Computed properties of PdPt6Au2In3 (P3m1)

This crystal was derived from PdNi6Cu2In3 (P3m1; itself made from Ni2In by substitution) by replacing Cu by Au, then replacing Ni by Pt.

We optimised the atoms and lattice with plane-wave PBEsol in VASP, keeping the symmetry. We then ran r2SCAN (GPAW) and TASK (VASP) on the result. For comparison we relaxed it with the machine-learned potential MACE-MPA-0.

Computing times, on virtual CPUs of a shared Intel Xeon server
Method | k-points | One run
PBEsol (VASP) | 9×9×3 | not given
r2SCAN (GPAW) | 9×9×3 | 6.5 min on 8 CPUs
TASK (VASP) | 9×9×3 | not given
MACE-MPA-0 | n/a | under 1 s on 1 CPU
PBEsol+DMFT (w2dynamics) | 8×8×4 | not given
One run is the wall time to compute the 12-atom cell from scratch, at fixed geometry with those k-points, plus any analysis of its bands, orbitals and charges, which differs between methods. DMFT's k-points and times are for primitive cells, which can have fewer atoms, and one run covers its bands and all the iterations of its loop.

A machine-learned potential finds that this structure, once disturbed, distorts and gains at least 46 meV per atom. TASK is a meta-GGA for band gaps, whose exchange depends strongly on the kinetic energy density, with LDA correlation. The density of states is a broadened average over interpolated bands, and can be 20% or more from the value at the Fermi level itself.

Formation energy (eV/atom): PBEsol gives −0.204, MACE-MPA-0 gives −0.197
Volume per atom (Å³): PBEsol gives 16.49, MACE-MPA-0 gives 17.25
Density of states within 0.4 eV of E_F (states/eV per atom): PBEsol gives 0.43, r2SCAN gives 0.38, TASK gives 0.36

It has no band gap in PBEsol. Dynamical mean-field theory (PBEsol+DMFT in w2dynamics; U = 5.1 eV and J = 0.7 eV on Pd d) describes the paramagnet at 600 K. Such results depend on U and J. The paramagnet is a Fermi liquid. It has a mass enhancement of 1.0 and no large unscreened d moment.

At 0 K, MACE-MPA-0 finds it unstable against strain.

The crystal is trigonal (P3m1). Its primitive cell in extended XYZ format, in Å:
12
Lattice="4.4998 0 0 -2.2499 3.897 0 0 0 11.2866" pbc="T T T"
Pt 0 2.598 2.7
Pt 0 2.598 0.029
Pt 0 0 3.799
Pt 2.25 1.299 1.852
Pt 0 2.598 8.469
Pt 0 2.598 5.54
Au 0 0 9.519
Au 2.25 1.299 7.524
Pd 0 0 1.056
In 2.25 1.299 4.522
In 0 0 6.617
In 2.25 1.299 10.449